Relaxed structures: SnGe11

In SnGe11, one Sn atom in 4 was replaced by Si, In or Sb. All runs used one cell of 48 atoms, in which the atoms and the lattice relaxed.

Si substituting for Sn in SnGe11 (R3), 1 in 4, relaxed in r2SCAN:
{"group": "R3", "cell": {"a": 13.971, "c": 19.983}, "sites": [["Ge", "3a", 0, 0, 0.1866], ["Ge", "3a", 0, 0, 0.311], ["Ge", "3a", 0, 0, 0.5235], ["Ge", "3a", 0, 0, 0.6478], ["Ge", "3a", 0, 0, 0.8575], ["Ge", "9b", 0.0003, 0.5002, 0.1861], ["Ge", "9b", 0.001, 0.5009, 0.8488], ["Ge", "9b", 0.0019, 0.3338, 0.812], ["Ge", "9b", 0.0024, 0.8351, 0.8143], ["Ge", "9b", 0.0032, 0.5014, 0.6468], ["Ge", "9b", 0.0085, 0.3406, 0.6888], ["Ge", "9b", 0.0107, 0.8412, 0.6905], ["Ge", "9b", 0.1642, 0.1629, 0.0194], ["Ge", "9b", 0.1654, 0.1645, 0.4791], ["Ge", "9b", 0.1668, 0.1652, 0.1438], ["Ge", "9b", 0.1672, 0.3345, 0.8559], ["Ge", "9b", 0.1674, 0.158, 0.356], ["Ge", "9b", 0.1679, 0.3364, 0.6442], ["Si", "3a", 0, 0, 0.9792], ["Sn", "9b", 0.1658, 0.8323, 0.3126]]}

Si substituting for Sn in SnGe11 (R3), 1 in 4, relaxed in PBEsol:
{"group": "R3", "cell": {"a": 13.966, "c": 19.958}, "sites": [["Ge", "3a", 0, 0, 0.1863], ["Ge", "3a", 0, 0, 0.3107], ["Ge", "3a", 0, 0, 0.5237], ["Ge", "3a", 0, 0, 0.6479], ["Ge", "3a", 0, 0, 0.8576], ["Ge", "9b", 0.0003, 0.5003, 0.1859], ["Ge", "9b", 0.001, 0.5009, 0.8487], ["Ge", "9b", 0.0019, 0.3337, 0.8121], ["Ge", "9b", 0.0024, 0.8351, 0.8145], ["Ge", "9b", 0.0032, 0.5015, 0.647], ["Ge", "9b", 0.0086, 0.3406, 0.6888], ["Ge", "9b", 0.0109, 0.8413, 0.6906], ["Ge", "9b", 0.1642, 0.1627, 0.0193], ["Ge", "9b", 0.1652, 0.1644, 0.4791], ["Ge", "9b", 0.1669, 0.1652, 0.1437], ["Ge", "9b", 0.1672, 0.1578, 0.356], ["Ge", "9b", 0.1673, 0.8327, 0.8561], ["Ge", "9b", 0.168, 0.3364, 0.6439], ["Si", "3a", 0, 0, 0.9793], ["Sn", "9b", 0.1658, 0.8323, 0.3127]]}

Si substituting for Sn in SnGe11 (R3), 1 in 4, relaxed in HSE06:
{"group": "R3", "cell": {"a": 13.993, "c": 19.999}, "sites": [["Ge", "3a", 0, 0, 0.1866], ["Ge", "3a", 0, 0, 0.3111], ["Ge", "3a", 0, 0, 0.5234], ["Ge", "3a", 0, 0, 0.6477], ["Ge", "3a", 0, 0, 0.8575], ["Ge", "9b", 0.0003, 0.5002, 0.1861], ["Ge", "9b", 0.001, 0.5009, 0.8489], ["Ge", "9b", 0.0018, 0.3337, 0.8121], ["Ge", "9b", 0.0023, 0.8351, 0.8143], ["Ge", "9b", 0.0032, 0.5014, 0.6469], ["Ge", "9b", 0.0082, 0.3404, 0.6887], ["Ge", "9b", 0.0104, 0.841, 0.6904], ["Ge", "9b", 0.1642, 0.1629, 0.0193], ["Ge", "9b", 0.1654, 0.1645, 0.4791], ["Ge", "9b", 0.1668, 0.1652, 0.1438], ["Ge", "9b", 0.1672, 0.3345, 0.8558], ["Ge", "9b", 0.1674, 0.1582, 0.3559], ["Ge", "9b", 0.1679, 0.3363, 0.6443], ["Si", "3a", 0, 0, 0.9792], ["Sn", "9b", 0.1658, 0.8324, 0.3126]]}

In substituting for Sn in SnGe11 (R3), 1 in 4, relaxed in r2SCAN:
{"group": "R3", "cell": {"a": 14.014, "c": 20.099}, "sites": [["Ge", "3a", 0, 0, 0.1851], ["Ge", "3a", 0, 0, 0.3095], ["Ge", "3a", 0, 0, 0.5236], ["Ge", "3a", 0, 0, 0.6473], ["Ge", "3a", 0, 0, 0.8511], ["Ge", "9b", 0.0001, 0.5, 0.8497], ["Ge", "9b", 0.0007, 0.5008, 0.5241], ["Ge", "9b", 0.0007, 0.5014, 0.648], ["Ge", "9b", 0.0026, 0.8355, 0.8115], ["Ge", "9b", 0.0028, 0.3339, 0.8122], ["Ge", "9b", 0.0095, 0.8411, 0.6889], ["Ge", "9b", 0.0103, 0.3418, 0.6893], ["Ge", "9b", 0.1605, 0.6684, 0.6894], ["Ge", "9b", 0.1646, 0.1569, 0.3559], ["Ge", "9b", 0.1649, 0.1645, 0.4788], ["Ge", "9b", 0.1652, 0.6689, 0.8117], ["Ge", "9b", 0.1659, 0.8319, 0.6435], ["Ge", "9b", 0.1669, 0.8327, 0.5189], ["In", "3a", 0, 0, 0.9794], ["Sn", "9b", 0.1662, 0.3334, 0.3127]]}

In substituting for Sn in SnGe11 (R3), 1 in 4, relaxed in PBEsol:
{"group": "R3", "cell": {"a": 14.006, "c": 20.074}, "sites": [["Ge", "3a", 0, 0, 0.1847], ["Ge", "3a", 0, 0, 0.309], ["Ge", "3a", 0, 0, 0.5239], ["Ge", "3a", 0, 0, 0.6475], ["Ge", "3a", 0, 0, 0.8512], ["Ge", "9b", 0.0002, 0.5, 0.8496], ["Ge", "9b", 0.0007, 0.5008, 0.5244], ["Ge", "9b", 0.0007, 0.5014, 0.6483], ["Ge", "9b", 0.0028, 0.8355, 0.8116], ["Ge", "9b", 0.0029, 0.3338, 0.8123], ["Ge", "9b", 0.0098, 0.8411, 0.6889], ["Ge", "9b", 0.0106, 0.3418, 0.6893], ["Ge", "9b", 0.1608, 0.6687, 0.6894], ["Ge", "9b", 0.1644, 0.1567, 0.3559], ["Ge", "9b", 0.1648, 0.1644, 0.4789], ["Ge", "9b", 0.1653, 0.6691, 0.8118], ["Ge", "9b", 0.166, 0.8318, 0.643], ["Ge", "9b", 0.1669, 0.8326, 0.5186], ["In", "3a", 0, 0, 0.9795], ["Sn", "9b", 0.1662, 0.3333, 0.3128]]}

In substituting for Sn in SnGe11 (R3), 1 in 4, relaxed in HSE06:
{"group": "R3", "cell": {"a": 14.042, "c": 20.114}, "sites": [["Ge", "3a", 0, 0, 0.185], ["Ge", "3a", 0, 0, 0.3095], ["Ge", "3a", 0, 0, 0.5236], ["Ge", "3a", 0, 0, 0.6473], ["Ge", "3a", 0, 0, 0.8511], ["Ge", "9b", 0.0001, 0.5, 0.8498], ["Ge", "9b", 0.0007, 0.5013, 0.648], ["Ge", "9b", 0.0007, 0.5008, 0.5241], ["Ge", "9b", 0.0025, 0.8354, 0.8115], ["Ge", "9b", 0.0027, 0.3338, 0.8123], ["Ge", "9b", 0.0093, 0.8409, 0.6889], ["Ge", "9b", 0.0101, 0.3416, 0.6892], ["Ge", "9b", 0.1606, 0.6684, 0.6894], ["Ge", "9b", 0.1646, 0.1571, 0.3559], ["Ge", "9b", 0.165, 0.1646, 0.4788], ["Ge", "9b", 0.1652, 0.6689, 0.8118], ["Ge", "9b", 0.1659, 0.8319, 0.6434], ["Ge", "9b", 0.1669, 0.8327, 0.5189], ["In", "3a", 0, 0, 0.9794], ["Sn", "9b", 0.1662, 0.3333, 0.3128]]}

Sb substituting for Sn in SnGe11 (R3), 1 in 4, relaxed in r2SCAN:
{"group": "R3", "cell": {"a": 14.057, "c": 20.089}, "sites": [["Ge", "3a", 0, 0, 0.1859], ["Ge", "3a", 0, 0, 0.3106], ["Ge", "3a", 0, 0, 0.5234], ["Ge", "3a", 0, 0, 0.6476], ["Ge", "3a", 0, 0, 0.8472], ["Ge", "9b", 0.0007, 0.4991, 0.3099], ["Ge", "9b", 0.0009, 0.5002, 0.1854], ["Ge", "9b", 0.002, 0.3341, 0.8123], ["Ge", "9b", 0.0022, 0.8323, 0.8129], ["Ge", "9b", 0.0087, 0.3405, 0.6893], ["Ge", "9b", 0.0095, 0.8412, 0.6896], ["Ge", "9b", 0.1559, 0.6682, 0.6896], ["Ge", "9b", 0.1649, 0.1639, 0.479], ["Ge", "9b", 0.1655, 0.1575, 0.356], ["Ge", "9b", 0.1658, 0.334, 0.9802], ["Ge", "9b", 0.1664, 0.3339, 0.8564], ["Ge", "9b", 0.1664, 0.6679, 0.8129], ["Ge", "9b", 0.1668, 0.3337, 0.1826], ["Sb", "3a", 0, 0, 0.9794], ["Sn", "9b", 0, 0.5005, 0.9794]]}

Sb substituting for Sn in SnGe11 (R3), 1 in 4, relaxed in PBEsol:
{"group": "R3", "cell": {"a": 14.047, "c": 20.057}, "sites": [["Ge", "3a", 0, 0, 0.1857], ["Ge", "3a", 0, 0, 0.3102], ["Ge", "3a", 0, 0, 0.5237], ["Ge", "3a", 0, 0, 0.6478], ["Ge", "3a", 0, 0, 0.8471], ["Ge", "9b", 0.0007, 0.499, 0.3095], ["Ge", "9b", 0.001, 0.5003, 0.1851], ["Ge", "9b", 0.0021, 0.334, 0.8124], ["Ge", "9b", 0.0023, 0.8321, 0.8131], ["Ge", "9b", 0.0088, 0.3404, 0.6894], ["Ge", "9b", 0.0097, 0.8411, 0.6896], ["Ge", "9b", 0.1559, 0.6684, 0.6895], ["Ge", "9b", 0.1646, 0.1638, 0.4791], ["Ge", "9b", 0.1654, 0.1573, 0.3559], ["Ge", "9b", 0.1657, 0.334, 0.9804], ["Ge", "9b", 0.1664, 0.334, 0.8566], ["Ge", "9b", 0.1665, 0.668, 0.813], ["Ge", "9b", 0.1668, 0.8331, 0.1825], ["Sb", "3a", 0, 0, 0.9794], ["Sn", "9b", 0, 0.5005, 0.9794]]}

Sb substituting for Sn in SnGe11 (R3), 1 in 4, relaxed in HSE06:
{"group": "R3", "cell": {"a": 14.083, "c": 20.101}, "sites": [["Ge", "3a", 0, 0, 0.1859], ["Ge", "3a", 0, 0, 0.3106], ["Ge", "3a", 0, 0, 0.5234], ["Ge", "3a", 0, 0, 0.6476], ["Ge", "3a", 0, 0, 0.8473], ["Ge", "9b", 0.0006, 0.499, 0.3099], ["Ge", "9b", 0.0009, 0.5002, 0.1854], ["Ge", "9b", 0.002, 0.334, 0.8123], ["Ge", "9b", 0.0021, 0.8322, 0.813], ["Ge", "9b", 0.0084, 0.3403, 0.6893], ["Ge", "9b", 0.0093, 0.8409, 0.6895], ["Ge", "9b", 0.1563, 0.6682, 0.6895], ["Ge", "9b", 0.1649, 0.164, 0.4791], ["Ge", "9b", 0.1656, 0.1577, 0.3559], ["Ge", "9b", 0.1657, 0.334, 0.9802], ["Ge", "9b", 0.1663, 0.3339, 0.8563], ["Ge", "9b", 0.1665, 0.6679, 0.813], ["Ge", "9b", 0.1668, 0.3337, 0.1826], ["Sb", "3a", 0, 0, 0.9794], ["Sn", "9b", 0, 0.5005, 0.9794]]}
